Relaxed structures: LaTi2Ir2

In LaTi2Ir2, a fraction x of the Ir atoms was replaced by Co. Every composition used one cell of 10 atoms with 4 of these sites, and the atoms and the lattice relaxed.

LaTi2Ir2 (Fmmm), relaxed in r2SCAN (our DFT code):
{"group": "Fmmm", "cell": {"a": 6.076, "b": 6.091, "c": 10.829}, "sites": [["Ir", "8i", 0, 0, 0.376], ["La", "4a", 0, 0, 0], ["Ti", "8f", 0.25, 0.25, 0.25]]}

LaTi2Ir2 (Fmmm), relaxed in PBEsol (our DFT code):
{"group": "Fmmm", "cell": {"a": 6.029, "b": 6.046, "c": 10.71}, "sites": [["Ir", "8i", 0, 0, 0.3764], ["La", "4a", 0, 0, 0], ["Ti", "8f", 0.25, 0.25, 0.25]]}

LaTi2Ir2 (Fmmm), relaxed in optPBE-vdW (VASP):
{"group": "Fmmm", "cell": {"a": 6.097, "b": 6.11, "c": 10.944}, "sites": [["Ir", "8i", 0, 0, 0.3757], ["La", "4a", 0, 0, 0], ["Ti", "8f", 0.25, 0.25, 0.25]]}

LaTi2Ir2 (Fmmm), relaxed in HSE06 (our DFT code):
{"group": "Fmmm", "cell": {"a": 6.05, "b": 6.067, "c": 10.818}, "sites": [["Ir", "8i", 0, 0, 0.3761], ["La", "4a", 0, 0, 0], ["Ti", "8f", 0.25, 0.25, 0.25]]}

La2Ti4CoIr3 (Amm2), relaxed in PBEsol (our DFT code):
{"group": "Amm2", "cell": {"a": 6.001, "b": 6.008, "c": 10.495}, "sites": [["Co", "2b", 0.5, 0, 0.8709], ["Ir", "2a", 0, 0, 0.3768], ["Ir", "2a", 0, 0, 0.6263], ["Ir", "2b", 0.5, 0, 0.1145], ["La", "2a", 0, 0, 0.002], ["La", "2b", 0.5, 0, 0.5003], ["Ti", "8f", 0.256, 0.2469, 0.7523]]}

LaTi2CoIr (Cmcm), relaxed in PBEsol (our DFT code):
{"group": "Cmcm", "cell": {"a": 5.971, "b": 10.258, "c": 5.958}, "sites": [["Co", "4c", 0, 0.1182, 0.25], ["Ir", "4c", 0, 0.3632, 0.25], ["La", "4c", 0, 0.2521, 0.75], ["Ti", "8e", 0.2433, 0, 0]]}

LaTi2CoIr (Cmcm), relaxed in optPBE-vdW (VASP):
{"group": "Cmcm", "cell": {"a": 6.035, "b": 10.524, "c": 6.021}, "sites": [["Co", "4c", 0, 0.382, 0.25], ["Ir", "4c", 0, 0.1353, 0.25], ["La", "4c", 0, 0.2481, 0.75], ["Ti", "8e", 0.2431, 0.5, 0]]}

LaTi2CoIr (Cmcm), relaxed in HSE06 (our DFT code):
{"group": "Cmcm", "cell": {"a": 5.979, "b": 10.431, "c": 5.962}, "sites": [["Co", "4c", 0, 0.3834, 0.25], ["Ir", "4c", 0, 0.1355, 0.25], ["La", "4c", 0, 0.2479, 0.75], ["Ti", "8e", 0.2423, 0.5, 0]]}

La2Ti4Co3Ir (Amm2), relaxed in PBEsol (our DFT code):
{"group": "Amm2", "cell": {"a": 5.917, "b": 5.919, "c": 10.114}, "sites": [["Co", "2a", 0, 0, 0.3693], ["Co", "2b", 0.5, 0, 0.1241], ["Co", "2b", 0.5, 0, 0.8803], ["Ir", "2a", 0, 0, 0.6153], ["La", "2a", 0, 0, 0.9994], ["La", "2b", 0.5, 0, 0.5018], ["Ti", "8f", 0.255, 0.2464, 0.2525]]}

LaTi2Co2 (Fmmm), relaxed in r2SCAN (our DFT code):
{"group": "Fmmm", "cell": {"a": 5.926, "b": 5.933, "c": 10.016}, "sites": [["Co", "8i", 0, 0, 0.379], ["La", "4a", 0, 0, 0], ["Ti", "8f", 0.25, 0.25, 0.25]]}

LaTi2Co2 (Fmmm), relaxed in PBEsol (our DFT code):
{"group": "Fmmm", "cell": {"a": 5.864, "b": 5.87, "c": 9.931}, "sites": [["Co", "8i", 0, 0, 0.3782], ["La", "4a", 0, 0, 0], ["Ti", "8f", 0.25, 0.25, 0.25]]}
